Relaxed structures: BaCuAsS4

The amount of Se in BaCuAsS4 was varied, by putting it in place of one S atom in cells of 56, 28 and 7 atoms. In each cell the atoms and the lattice relaxed.

BaCuAsS4 (I-4), relaxed in r2SCAN:
{"group": "I-4", "cell": {"a": 6.883, "c": 7.99}, "sites": [["As", "2d", 0, 0.5, 0.75], ["Ba", "2a", 0, 0, 0], ["Cu", "2b", 0, 0, 0.5], ["S", "8g", 0.1486, 0.2498, 0.6321]]}

BaCuAsS4 (I-4), relaxed in PBEsol:
{"group": "I-4", "cell": {"a": 6.834, "c": 7.75}, "sites": [["As", "2d", 0, 0.5, 0.75], ["Ba", "2a", 0, 0, 0], ["Cu", "2b", 0, 0, 0.5], ["S", "8g", 0.1534, 0.2447, 0.6347]]}

BaCuAsS4 (I-4), relaxed in r2SCAN+D3(BJ)-ATM:
{"group": "I-4", "cell": {"a": 6.857, "c": 7.881}, "sites": [["As", "2d", 0, 0.5, 0.75], ["Ba", "2a", 0, 0, 0], ["Cu", "2b", 0, 0, 0.5], ["S", "8g", 0.1508, 0.2483, 0.6334]]}

BaCuAsS4 (I-4), relaxed in HSE06:
{"group": "I-4", "cell": {"a": 6.902, "c": 8.142}, "sites": [["As", "2d", 0, 0.5, 0.75], ["Ba", "2a", 0, 0, 0], ["Cu", "2b", 0, 0, 0.5], ["S", "8g", 0.147, 0.2582, 0.6291]]}

Se substituting for S in BaCuAsS4 (I-4), 3.12% Se, relaxed in r2SCAN:
56
Lattice="6.8975 -6.921 -8.0101 -6.8963 6.9027 -7.9926 6.8754 6.9001 8.0089" pbc="T T T"
Ba 0.004 -0.021 -15.977
S 1.732 0.996 -13.056
Cu -0.006 -0.004 -12.003
Ba 3.436 3.424 -11.984
S -1.01 1.723 -10.945
As 0.003 3.446 -9.992
S 5.175 4.457 -9.06
S 5.153 -2.408 -9.049
S 1.725 2.425 -9.049
S -1.719 4.464 -9.047
Cu 3.446 -3.457 -8.004
Ba 0.005 -0.012 -8.013
Ba 6.888 -0.017 -7.975
Cu -3.439 3.44 -7.993
Cu 3.449 3.448 -7.996
S 2.43 -1.73 -6.945
S 4.469 1.723 -6.941
S -4.455 5.177 -6.949
S 2.419 5.17 -6.944
As 3.451 -0.004 -6.007
As -3.44 6.904 -5.999
As 3.427 6.898 -5.996
S 5.168 -1.026 -5.055
S 1.721 1.007 -5.068
S -1.716 5.883 -5.06
S 1.701 7.922 -5.064
S 8.624 0.99 -5.046
S 5.141 5.876 -5.037
Ba 3.468 -3.474 -4.028
Cu 6.887 -0.007 -3.993
Ba 3.416 3.445 -3.984
Ba 10.26 3.486 -4.048
Cu -0.007 6.901 -3.983
S 5.862 1.727 -2.959
S 7.915 -1.734 -2.945
Se -1.111 1.633 -2.95
S 1.022 5.204 -2.906
S 7.881 5.183 -2.918
S -1.034 8.618 -2.927
As 6.867 3.445 -1.991
As -0.021 3.488 -1.976
As -0.005 10.332 -1.981
S 8.596 2.43 -1.056
S 5.143 4.466 -1.052
S 1.693 2.448 -1.03
S 1.709 9.314 -1.024
Ba 6.891 -0.006 -0.004
Cu 3.429 3.449 0.014
S 4.466 1.725 1.048
S 11.346 1.716 1.052
S 2.406 5.168 1.073
S 4.455 8.605 1.056
As 3.441 6.886 2.007
S 5.166 5.825 2.911
Cu 6.933 6.77 3.933
S 7.943 5.134 5.072

Se substituting for S in BaCuAsS4 (I-4), 3.12% Se, relaxed in PBEsol:
56
Lattice="6.8545 -6.8729 -7.7551 -6.8537 6.8636 -7.7463 6.8305 6.8497 7.7544" pbc="T T T"
Ba 0.006 -0.015 -15.472
S 1.688 1.029 -12.663
Cu -0.007 0.002 -11.626
Ba 3.413 3.408 -11.611
S -1.039 1.686 -10.585
As 0.004 3.43 -9.681
S 5.085 -2.353 -8.785
S 1.745 2.381 -8.783
S -1.741 4.472 -8.785
S 5.109 4.464 -8.796
Cu 3.423 -3.432 -7.755
Ba 0.004 -0.006 -7.759
Ba 6.844 -0.015 -7.726
Cu -3.416 3.423 -7.744
Cu 3.427 3.43 -7.747
S 2.381 -1.749 -6.713
S 4.475 1.749 -6.708
S -4.459 5.118 -6.721
S 2.368 5.106 -6.712
As 3.43 -0.001 -5.821
As -3.418 6.865 -5.814
As 3.403 6.856 -5.813
S 5.167 -1.051 -4.914
S 1.677 1.036 -4.931
S 8.532 1.024 -4.905
S -1.673 5.813 -4.923
S 5.139 5.806 -4.9
S 1.657 7.908 -4.927
Ba 3.446 -3.449 -3.896
Cu 6.842 -0.006 -3.867
Ba 3.394 3.424 -3.862
Ba 10.199 3.465 -3.916
Cu -0.007 6.858 -3.863
Se -1.133 1.59 -2.851
S 7.896 -1.689 -2.836
S 5.788 1.682 -2.847
S 1.045 5.2 -2.801
S 7.862 5.18 -2.814
S -1.062 8.532 -2.822
As 6.823 3.422 -1.93
As -0.027 3.465 -1.922
As -0.006 10.264 -1.921
S 1.709 2.403 -1.02
S 8.575 2.378 -1.048
S 5.078 4.469 -1.036
S 1.731 9.219 -1.014
Ba 6.846 -0.006 -0.004
Cu 3.404 3.426 0.012
S 4.469 1.748 1.033
S 11.304 1.732 1.03
S 4.459 8.585 1.04
S 2.359 5.103 1.056
As 3.416 6.845 1.944
S 5.16 5.755 2.806
Cu 6.897 6.718 3.807
S 7.927 5.127 4.939

Se substituting for S in BaCuAsS4 (I-4), 3.12% Se, relaxed in r2SCAN+D3(BJ)-ATM:
56
Lattice="6.8723 -6.8948 -7.9077 -6.8695 6.878 -7.8905 6.8463 6.8717 7.9053" pbc="T T T"
S 1.718 1.008 -12.9
Cu -0.004 -0.003 -11.85
Ba 3.424 3.412 -11.832
S -1.02 1.709 -10.799
As 0.004 3.434 -9.866
S 5.118 -2.384 -8.954
S 5.143 4.454 -8.956
S 1.727 2.402 -8.941
S -1.723 4.461 -8.944
Cu 3.433 -3.443 -7.903
Ba 0.005 -0.012 -7.91
Ba 6.86 -0.02 -7.874
Cu -3.424 3.426 -7.891
Cu 3.436 3.435 -7.893
Ba 6.852 6.849 -7.864
S -4.451 5.15 -6.854
S 2.403 -1.735 -6.845
S 4.467 1.726 -6.842
S 2.393 5.14 -6.846
As 3.438 -0.006 -5.929
As -3.425 6.879 -5.923
As 3.412 6.873 -5.922
S 5.16 -1.038 -4.998
S 1.704 1.018 -5.012
S 8.584 1 -4.988
S -1.697 5.846 -5.007
S 5.129 5.839 -4.983
S 1.683 7.909 -5.011
Ba 3.452 -3.459 -3.97
Ba 10.222 3.473 -3.991
Cu 6.863 -0.009 -3.942
Ba 3.402 3.432 -3.934
Cu -0.005 6.876 -3.933
S 7.903 -1.717 -2.896
Se -1.126 1.614 -2.903
S 5.826 1.711 -2.915
S 1.034 5.194 -2.859
S 7.866 5.174 -2.871
S -1.045 8.577 -2.881
As 6.839 3.433 -1.967
As -0.025 3.474 -1.957
As -0.007 10.293 -1.954
S 8.57 2.405 -1.053
S 5.109 4.465 -1.053
S 1.691 2.424 -1.027
S 1.71 9.262 -1.02
Ba 6.863 -0.008 -0.006
Cu 3.413 3.434 0.012
S 4.464 1.729 1.044
S 11.317 1.718 1.046
S 2.381 5.137 1.069
S 4.454 8.583 1.052
As 3.428 6.859 1.978
S 5.158 5.782 2.854
Cu 6.903 6.742 3.883
S 7.924 5.125 5.026

Se substituting for S in BaCuAsS4 (I-4), 6.25% Se, relaxed in r2SCAN:
28
Lattice="-6.9085 6.9395 0.02 -6.8681 -6.8991 -0.0161 6.886 0.0002 8.0111" pbc="T T T"
Ba -6.876 0.02 0.005
Ba 0 -0.001 0.032
Cu -10.33 3.489 0.018
Cu -3.459 3.484 0.021
S -4.417 -1.683 1.022
S -9.326 1.727 1.029
S -2.407 1.775 1.076
S -4.502 5.183 1.097
As -10.34 0.015 2
As -3.419 0.041 1.994
S -5.142 -5.883 2.924
S -8.619 -1.03 2.933
S -1.702 -0.988 2.939
S -5.159 1.035 2.939
Ba -3.484 -3.395 3.91
Cu -6.839 -0.085 3.932
Cu 0.006 0.021 4.023
Ba -3.483 3.474 4.055
Se -1.086 -5.249 5.039
S -5.835 -1.711 5.093
S 1.035 -1.679 5.1
S -1.02 1.755 5.054
As -0.015 -3.39 6.03
As -0.001 3.458 6.029
S -1.745 -2.365 6.951
S 1.724 2.441 6.963
S -5.215 2.515 7.017
S -1.714 4.495 6.977

Se substituting for S in BaCuAsS4 (I-4), 6.25% Se, relaxed in PBEsol:
28
Lattice="-6.8684 6.8961 0.0115 -6.8242 -6.8519 -0.0075 6.844 -0.0111 7.7564" pbc="T T T"
Cu -10.261 -3.39 0.009
Ba -6.837 0.026 0.004
Ba 0.004 -0.004 0.036
Cu -10.271 3.468 0.011
S -4.428 -1.703 1
S -9.237 1.757 1.013
S -2.359 1.796 1.053
S -4.504 5.119 1.077
As -10.274 0.022 1.94
As -3.398 0.042 1.928
S -5.142 -5.812 2.823
S -8.538 -1.055 2.833
S -1.662 -1.021 2.829
S -5.163 1.062 2.827
Ba -3.458 -3.375 3.799
Cu -6.786 -0.093 3.809
Cu 0.005 0.014 3.895
Ba -3.462 3.448 3.922
Se -1.108 -5.256 4.891
S -1.05 1.704 4.911
S -5.762 -1.675 4.96
S 1.057 -1.648 4.954
As -0.02 -3.378 5.837
As 0 3.427 5.837
S -1.768 -2.32 6.713
S 1.748 2.384 6.719
S -1.737 4.487 6.734
S -5.157 2.46 6.768

Se substituting for S in BaCuAsS4 (I-4), 6.25% Se, relaxed in r2SCAN+D3(BJ)-ATM:
28
Lattice="-6.8836 6.9123 0.0146 -6.84 -6.8689 -0.0141 6.8615 -0.0054 7.9102" pbc="T T T"
Cu -10.285 -3.398 0.004
Ba -6.853 0.02 0
Ba 0 -0.005 0.036
Cu -10.294 3.475 0.013
S -4.418 -1.682 1.012
S -9.279 1.729 1.016
S -2.381 1.783 1.073
S -4.505 5.147 1.095
As -10.295 0.011 1.972
As -3.402 0.043 1.968
S -5.123 -5.847 2.881
S -8.566 -1.046 2.879
S -1.683 -1.002 2.897
S -5.147 1.049 2.89
Ba -3.47 -3.38 3.87
Cu -6.808 -0.085 3.881
Cu 0.009 0.02 3.973
Ba -3.47 3.461 4.002
Se -1.098 -5.244 4.982
S -5.793 -1.688 5.047
S 1.046 -1.667 5.046
S -1.028 1.742 4.994
As -0.02 -3.38 5.95
As 0.007 3.443 5.953
S -1.757 -2.338 6.837
S 1.732 2.409 6.863
S -5.194 2.492 6.921
S -1.716 4.481 6.874

Se substituting for S in BaCuAsS4 (I-4), 6.25% Se, relaxed in HSE06:
28
Lattice="-6.921 6.9512 0.0211 -6.8915 -6.9217 -0.0168 6.9039 0.0063 8.1627" pbc="T T T"
Cu -10.36 -3.429 0
Ba -6.887 0.012 0.013
Ba -0.006 0.003 0.02
Cu -10.349 3.487 0.014
S -4.422 -1.646 1.033
S -9.355 1.663 1.027
S -2.429 1.716 1.064
S -4.503 5.255 1.089
As -10.369 0.008 2.035
As -3.426 0.033 2.032
S -5.108 -5.911 2.996
S -8.711 -1.019 3.028
S -1.756 -0.984 3.015
S -5.11 1.024 3.022
Ba -3.5 -3.407 3.955
Cu -6.856 -0.088 4.005
Cu 0.005 0.024 4.105
Ba -3.494 3.483 4.134
Se -1.079 -5.207 5.119
S -1.015 1.824 5.126
S -5.86 -1.782 5.159
S 1.028 -1.737 5.182
As -0.015 -3.401 6.149
As 0.003 3.471 6.141
S 1.644 -4.425 7.15
S -1.683 -2.381 7.126
S 1.666 2.456 7.127
S -1.661 4.495 7.124

Se substituting for S in BaCuAsS4 (I-4), 25% Se, relaxed in r2SCAN:
7
Lattice="3.512 -3.6149 -4.0807 -3.4948 3.517 -3.9791 3.4002 3.5208 4.0656" pbc="T T T"
S 1.731 0.963 -5.129
Se -1.069 1.694 -2.999
As -0.037 3.544 -1.949
S 1.647 2.485 -0.956
Ba 6.836 -0.073 -0.013
Cu 3.487 3.367 -0.01
S 4.518 1.738 1.118

Se substituting for S in BaCuAsS4 (I-4), 25% Se, relaxed in PBEsol:
7
Lattice="3.5011 -3.579 -3.9283 -3.4856 3.5122 -3.8586 3.3824 3.4768 3.9157" pbc="T T T"
S 1.688 1.01 -4.972
Se -1.1 1.656 -2.903
As -0.048 3.527 -1.898
S 1.661 2.444 -0.948
Ba 6.818 -0.077 0.003
Cu 3.477 3.334 -0.025
S 4.525 1.745 1.092

Se substituting for S in BaCuAsS4 (I-4), 25% Se, relaxed in r2SCAN+D3(BJ)-ATM:
7
Lattice="3.5012 -3.6062 -4.0272 -3.4824 3.505 -3.9224 3.3853 3.5096 4.0109" pbc="T T T"
S 1.714 0.969 -5.076
Se -1.075 1.681 -2.961
As -0.038 3.533 -1.923
S 1.643 2.463 -0.938
Ba 6.807 -0.082 -0.011
Cu 3.476 3.354 -0.009
S 4.519 1.744 1.117
